Relaxed structures: MnCu2Al

Films of MnCu2Al with (110) faces were cut to different thicknesses. Each has the bulk's composition, and bare surfaces. The in-plane lattice was held at the bulk's, and all atoms relaxed.

The (110) surface of MnCu2Al (Fm-3m), 4.1 Å film, spin-polarized, relaxed in PBEsol:
8
Lattice="4.1316 0 0 0 5.843 0 0 0 15.0658" pbc="T T F"
Mn 2.066 2.922 6.431
Al 2.066 0 6.504
Cu 0 1.44 6.556
Cu 0 4.403 6.556
Cu 2.066 1.481 8.51
Cu 2.066 4.362 8.51
Mn 0 0 8.634
Al 0 2.922 8.562

The (110) surface of MnCu2Al (Fm-3m), 4.1 Å film, spin-polarized, relaxed in r2SCAN:
8
Lattice="4.1758 0 0 0 5.9055 0 0 0 15.0658" pbc="T T F"
Mn 2.088 2.953 6.31
Al 2.088 0 6.551
Cu 0 1.372 6.581
Cu 0 4.534 6.581
Cu 2.088 1.581 8.485
Al 0 2.953 8.515
Cu 2.088 4.325 8.485
Mn 0 0 8.755

The (110) surface of MnCu2Al (Fm-3m), 6.2 Å film, spin-polarized, relaxed in PBEsol:
12
Lattice="4.1316 0 0 0 5.843 0 0 0 17.1316" pbc="T T F"
Al 2.066 0 6.51
Cu 0 1.464 6.533
Mn 2.066 2.922 6.482
Cu 0 4.379 6.533
Mn 0 0 8.566
Cu 2.066 1.47 8.566
Al 0 2.922 8.566
Cu 2.066 4.374 8.566
Al 2.066 0 10.621
Cu 0 1.464 10.598
Mn 2.066 2.922 10.65
Cu 0 4.379 10.598

The (110) surface of MnCu2Al (Fm-3m), 6.2 Å film, spin-polarized, relaxed in r2SCAN:
12
Lattice="4.1758 0 0 0 5.9055 0 0 0 17.1316" pbc="T T F"
Mn 2.088 2.953 6.364
Al 2.088 0 6.533
Cu 0 1.46 6.522
Cu 0 4.446 6.522
Mn 0 0 8.566
Cu 2.088 1.535 8.566
Al 0 2.953 8.566
Cu 2.088 4.37 8.566
Al 2.088 0 10.599
Cu 0 1.46 10.61
Cu 0 4.446 10.61
Mn 2.088 2.953 10.768

The (110) surface of MnCu2Al (Fm-3m), 8.3 Å film, spin-polarized, relaxed in PBEsol:
16
Lattice="4.1316 0 0 0 5.843 0 0 0 19.1975" pbc="T T F"
Al 2.066 0 6.446
Mn 2.066 2.922 6.417
Cu 0 1.434 6.583
Cu 0 4.409 6.583
Cu 2.066 1.457 8.504
Cu 2.066 4.386 8.504
Mn 0 0 8.639
Al 0 2.922 8.599
Al 2.066 0 10.598
Mn 2.066 2.922 10.558
Cu 0 1.464 10.694
Cu 0 4.379 10.694
Cu 2.066 1.488 12.615
Cu 2.066 4.355 12.615
Mn 0 0 12.781
Al 0 2.922 12.752

The (110) surface of MnCu2Al (Fm-3m), 8.3 Å film, spin-polarized, relaxed in r2SCAN:
16
Lattice="4.1758 0 0 0 5.9055 0 0 0 19.1975" pbc="T T F"
Mn 2.088 2.953 6.325
Al 2.088 0 6.41
Cu 0 1.401 6.557
Cu 0 4.504 6.557
Cu 2.088 1.468 8.479
Cu 2.088 4.437 8.479
Al 0 2.953 8.557
Mn 0 0 8.656
Mn 2.088 2.953 10.541
Al 2.088 0 10.641
Cu 0 1.485 10.718
Cu 0 4.421 10.718
Cu 2.088 1.551 12.64
Cu 2.088 4.354 12.64
Al 0 2.953 12.788
Mn 0 0 12.872
